Relaxed structures: ZnTiO3

In ZnTiO3, every Zn atom was replaced by Mg or Cd. Each began in the structure of ZnTiO3, and the atoms and the lattice relaxed within its symmetry.

ZnTiO3 (Cmc21), relaxed in r2SCAN+D3(BJ) (our DFT code):
{"group": "Cmc2_1", "cell": {"a": 3.013, "b": 13.633, "c": 5.078}, "sites": [["O", "4a", 0, 0.0966, 0.6511], ["O", "4a", 0, 0.2456, 0.3379], ["O", "4a", 0, 0.4196, 0.7196], ["Ti", "4a", 0, 0.3265, 0.9822], ["Zn", "4a", 0, 0.0454, 0.0005]]}

ZnTiO3 (Cmc21), relaxed in vdW-DF2 (SIESTA):
{"group": "Cmc2_1", "cell": {"a": 3.103, "b": 14.078, "c": 5.267}, "sites": [["O", "4a", 0, 0.0955, 0.6485], ["O", "4a", 0, 0.2447, 0.3456], ["O", "4a", 0, 0.4166, 0.7178], ["Ti", "4a", 0, 0.3268, 0.9795], ["Zn", "4a", 0, 0.049, 0]]}

MgTiO3 (Cmc21), relaxed in PBEsol (our DFT code):
{"group": "Cmc2_1", "cell": {"a": 2.938, "b": 13.932, "c": 5.018}, "sites": [["Mg", "4a", 0, 0.0279, 0.5047], ["O", "4a", 0, 0.1127, 0.8233], ["O", "4a", 0, 0.227, 0.2259], ["O", "4a", 0, 0.4462, 0.7325], ["Ti", "4a", 0, 0.3288, 0.5223]]}

MgTiO3 (Cmc21), relaxed in r2SCAN+D3(BJ) (our DFT code):
{"group": "Cmc2_1", "cell": {"a": 2.939, "b": 13.914, "c": 4.984}, "sites": [["Mg", "4a", 0, 0.0275, 0.996], ["O", "4a", 0, 0.1125, 0.6786], ["O", "4a", 0, 0.2264, 0.2715], ["O", "4a", 0, 0.4465, 0.7672], ["Ti", "4a", 0, 0.3289, 0.9781]]}

MgTiO3 (Cmc21), relaxed in vdW-DF2 (SIESTA):
{"group": "Cmc2_1", "cell": {"a": 3.018, "b": 14.328, "c": 5.133}, "sites": [["Mg", "4a", 0, 0.0292, 0.5056], ["O", "4a", 0, 0.1113, 0.8243], ["O", "4a", 0, 0.2281, 0.2185], ["O", "4a", 0, 0.4448, 0.7378], ["Ti", "4a", 0, 0.3292, 0.5223]]}

CdTiO3 (Cmc21), unstable to distortion according to a learned potential, relaxed in r2SCAN (our DFT code):
{"group": "Cmc2_1", "cell": {"a": 3.053, "b": 14.279, "c": 5.286}, "sites": [["Cd", "4a", 0, 0.0505, 0.0051], ["O", "4a", 0, 0.1315, 0.6603], ["O", "4a", 0, 0.2194, 0.2414], ["O", "4a", 0, 0.4455, 0.8097], ["Ti", "4a", 0, 0.3228, 0.9749]]}

CdTiO3 (Cmc21), unstable to distortion according to a learned potential, relaxed in PBEsol (our DFT code):
{"group": "Cmc2_1", "cell": {"a": 3.035, "b": 14.37, "c": 5.25}, "sites": [["Cd", "4a", 0, 0.0494, 0.0023], ["O", "4a", 0, 0.1319, 0.6616], ["O", "4a", 0, 0.2204, 0.244], ["O", "4a", 0, 0.4445, 0.8079], ["Ti", "4a", 0, 0.3218, 0.9757]]}

CdTiO3 (Cmc21), unstable to distortion according to a learned potential, relaxed in vdW-DF2 (SIESTA):
{"group": "Cmc2_1", "cell": {"a": 3.137, "b": 14.796, "c": 5.45}, "sites": [["Cd", "4a", 0, 0.0508, 0.0015], ["O", "4a", 0, 0.1313, 0.6561], ["O", "4a", 0, 0.2228, 0.2512], ["O", "4a", 0, 0.443, 0.8052], ["Ti", "4a", 0, 0.322, 0.9775]]}

CdTiO3 (Cmc21), held on the lattice of ZnTiO3, relaxed in r2SCAN (our DFT code):
{"group": "Cmc2_1", "cell": {"a": 3.021, "b": 13.705, "c": 5.094}, "sites": [["Cd", "4a", 0, 0.053, 0.4869], ["O", "4a", 0, 0.1407, 0.8313], ["O", "4a", 0, 0.2097, 0.2877], ["O", "4a", 0, 0.4505, 0.6698], ["Ti", "4a", 0, 0.3201, 0.533]]}

CdTiO3 (Cmc21), held on the lattice of ZnTiO3, relaxed in PBEsol (our DFT code):
{"group": "Cmc2_1", "cell": {"a": 3.012, "b": 13.655, "c": 5.091}, "sites": [["Cd", "4a", 0, 0.053, 0.0126], ["O", "4a", 0, 0.1421, 0.6697], ["O", "4a", 0, 0.2088, 0.2111], ["O", "4a", 0, 0.4506, 0.8318], ["Ti", "4a", 0, 0.3189, 0.9663]]}

CdTiO3 (Cmc21), held on the lattice of ZnTiO3, relaxed in vdW-DF2 (SIESTA):
{"group": "Cmc2_1", "cell": {"a": 3.103, "b": 14.079, "c": 5.267}, "sites": [["Cd", "4a", 0, 0.0544, 0.0116], ["O", "4a", 0, 0.1389, 0.6632], ["O", "4a", 0, 0.2129, 0.2197], ["O", "4a", 0, 0.4496, 0.826], ["Ti", "4a", 0, 0.3207, 0.9708]]}
